Relaxed structures: SnSi2Ge3

One point defect at a time was put into SnSi2Ge3: Si vacancy (site 1 of 3); Ge vacancy (site 4 of 4); Sn interstitial. The perfect cell has 36 atoms. Its lattice was held, and the atoms relaxed.

A neutral Si vacancy (site 1 of 3) in SnSi2Ge3 (Cm), 36-atom cell, relaxed in PBE:
35
Lattice="6.1615 6.1513 -2.9028 6.1561 -6.1567 -2.9028 0.0099 0 -11.5903" pbc="T T T"
Sn 10.202 -2.03 -14.593
Ge 6.286 0.015 -13.165
Ge 6.287 4.141 -13.165
Ge 6.134 -4.076 -13.019
Ge 10.143 0.151 -13.044
Sn 4.044 0.032 -11.69
Si 4.104 -4.075 -11.579
Si 8.234 -4.077 -11.6
Si 8.202 0.044 -11.585
Si 8.203 4.11 -11.585
Ge 8.344 -2.027 -10.211
Ge 3.983 -2.15 -10.141
Ge 8.222 2.077 -10.129
Ge 4.125 2.079 -10.015
Si 6.182 2.078 -8.69
Sn 6.194 -6.057 -8.622
Sn 6.195 -2.095 -8.622
Ge 2.186 0.03 -7.308
Ge 10.37 -0.001 -7.328
Ge 6.053 0.149 -7.243
Ge 6.055 4.007 -7.243
Ge 6.412 -4.076 -6.776
Si 4.14 -4.075 -5.778
Sn 8.222 -0.139 -5.753
Si 4.128 0.105 -5.764
Si 4.13 4.053 -5.764
Ge 8.002 -2.617 -4.56
Ge 4.211 -1.998 -4.426
Ge 3.97 2.079 -4.224
Ge 8.234 2.077 -4.227
Si 6.152 2.078 -2.96
Si 6.198 -6.066 -2.938
Si 6.2 -2.086 -2.938
Sn 2.063 -1.858 -2.85
Ge 1.845 0.62 -1.657

A neutral Ge vacancy (site 4 of 4) in SnSi2Ge3 (Cm), 36-atom cell, spin-polarized, relaxed in PBE:
35
Lattice="6.1615 6.1513 -2.9028 6.1561 -6.1567 -2.9028 0.0099 0 -11.5903" pbc="T T T"
Sn 10.268 -2.015 -14.521
Si 6.197 2.078 -14.486
Ge 6.287 0.02 -13.152
Ge 6.289 4.136 -13.152
Ge 6.173 -4.076 -13.025
Ge 10.142 0.157 -13.04
Si 4.143 -4.075 -11.563
Si 8.241 -4.077 -11.593
Sn 4.11 0.016 -11.618
Si 8.209 0.072 -11.595
Si 8.211 4.082 -11.595
Ge 8.338 -2.011 -10.226
Ge 3.982 -2.156 -10.138
Ge 8.184 2.077 -10.115
Ge 4.139 2.079 -9.996
Sn 6.158 -6.14 -8.688
Si 10.232 -2.071 -8.68
Sn 6.159 -2.012 -8.688
Si 6.142 2.078 -8.676
Ge 2.18 0.013 -7.323
Ge 10.38 0 -7.34
Ge 6.016 0.19 -7.199
Ge 6.017 3.966 -7.199
Ge 6.172 -4.076 -7.066
Si 4.103 -4.075 -5.794
Sn 8.222 0.019 -5.783
Si 4.075 0.072 -5.777
Ge 8.1 -2.21 -4.406
Ge 4.221 -1.999 -4.437
Ge 8.235 2.077 -4.146
Si 2.12 2.08 -2.998
Si 6.167 -6.086 -2.918
Si 6.169 -2.067 -2.918
Sn 2.062 -2.016 -2.88
Ge 1.942 0.213 -1.503

A neutral Sn interstitial in SnSi2Ge3 (Cm), 36-atom cell, relaxed in PBE:
37
Lattice="6.1615 6.1513 -2.9028 6.1561 -6.1567 -2.9028 0.0099 0 -11.5903" pbc="T T T"
Si 6.176 -6.05 -14.469
Sn 10.269 -1.94 -14.464
Si 10.171 2.12 -14.471
Ge 6.411 0.026 -13.194
Ge 5.967 -3.998 -13.054
Ge 6.223 4.083 -13.141
Ge 10.182 0.242 -13.006
Sn 4.232 0.045 -11.705
Si 8.248 0.189 -11.569
Sn 8.197 -3.937 -11.446
Ge 4.001 -2.128 -10.126
Si 1.972 -0.054 -10.077
Ge 8.247 2.139 -10.06
Ge 8.338 -1.703 -10.03
Ge 4.278 2.107 -10.033
Si 2.031 -2.016 -8.652
Sn 6.146 -6.086 -8.602
Si 10.291 -1.987 -8.609
Sn 6.122 -1.897 -8.601
Si 6.21 2.126 -8.641
Ge 10.402 0.086 -7.315
Ge 6.032 0.268 -7.156
Ge 6.003 4.022 -7.212
Ge 2.207 -0.069 -7.1
Ge 6.177 -3.995 -7.043
Si 8.204 -4.003 -5.786
Sn 8.236 0.046 -5.772
Si 4.146 -3.991 -5.74
Si 4.141 0.13 -5.672
Ge 4.237 -1.949 -4.393
Ge 8.097 -2.132 -4.322
Ge 4.066 2.148 -4.283
Ge 8.171 2.124 -4.189
Sn 2.043 -1.973 -2.907
Si 6.152 -2.029 -2.911
Si 6.127 2.072 -2.917
Ge 1.944 0.228 -1.491
